Crystal record: TiMo2S8 (C2/m)

TiMo2S8 was derived from ZrMo2O8 (C2/m) by replacing O by S, then replacing Zr by Ti.

VASP relaxed the cell in r2SCAN+rVV10, with PBE PAW potentials (S, Ti_sv, Mo_sv), a 450 eV cutoff, Gaussian smearing of 0.1 eV. That geometry also served for the hybrid HSE06 (VASP). A copy was also relaxed with rev-vdW-DF2 (Quantum ESPRESSO).

Computing times, on virtual CPUs of a shared Intel Xeon server
Method | k-points | One run
r2SCAN+rVV10 (VASP) | 5×5×5 | not given
rev-vdW-DF2 (Quantum ESPRESSO) | 5×5×5 | 3.4 min on 8 CPUs
r2SCAN-L (VASP) | 5×5×5 | not given
HSE06 (VASP) | 6×6×6 | not given
One run is the wall time to compute the 11-atom cell from scratch, at fixed geometry with those k-points, plus any analysis of its bands, orbitals and charges, which differs between methods. HSE06 (VASP) takes its exact exchange from every second k-point along each axis.

A machine-learned potential finds that this structure, once disturbed, distorts and gains at least 93 meV per atom. The formation energy's elemental references include the S8 molecule. HSE06 tends to make a metal's bands too wide and its moments too large, so a GGA is often nearer to measurement. The density of states is a broadened average over interpolated bands, and can be 20% or more from the value at the Fermi level itself.

Formation energy (eV/atom): r2SCAN+rVV10 gives −0.613, rev-vdW-DF2 gives −0.599
Volume per atom (Å³): r2SCAN+rVV10 gives 20.68, rev-vdW-DF2 gives 20.75
Density of states within 0.4 eV of E_F (states/eV per atom): r2SCAN+rVV10 gives 0.44, HSE06 gives 0.32, rev-vdW-DF2 gives 0.51

It has no band gap in r2SCAN+rVV10, and the states at the Fermi level are mainly Mo d and S p. It has none in HSE06 either. The tight-binding model GFN1-xTB disagrees on the density of states within 0.4 eV of E_F, giving 0.76 states/eV per atom.

data_TiMo2S8
_symmetry_space_group_name_H-M 'C2/m'
_symmetry_Int_Tables_number 12
_cell_length_a 10.102
_cell_length_b 7.069
_cell_length_c 6.486
_cell_angle_alpha 90
_cell_angle_beta 100.84
_cell_angle_gamma 90
loop_
_atom_site_label
_atom_site_fract_x
_atom_site_fract_y
_atom_site_fract_z
S1 0.142 0 0.3169
S2 0.6116 0 0.3155
S3 0.3535 0.2522 0.1082
Ti1 0 0 0
Mo1 0.3847 0 0.3357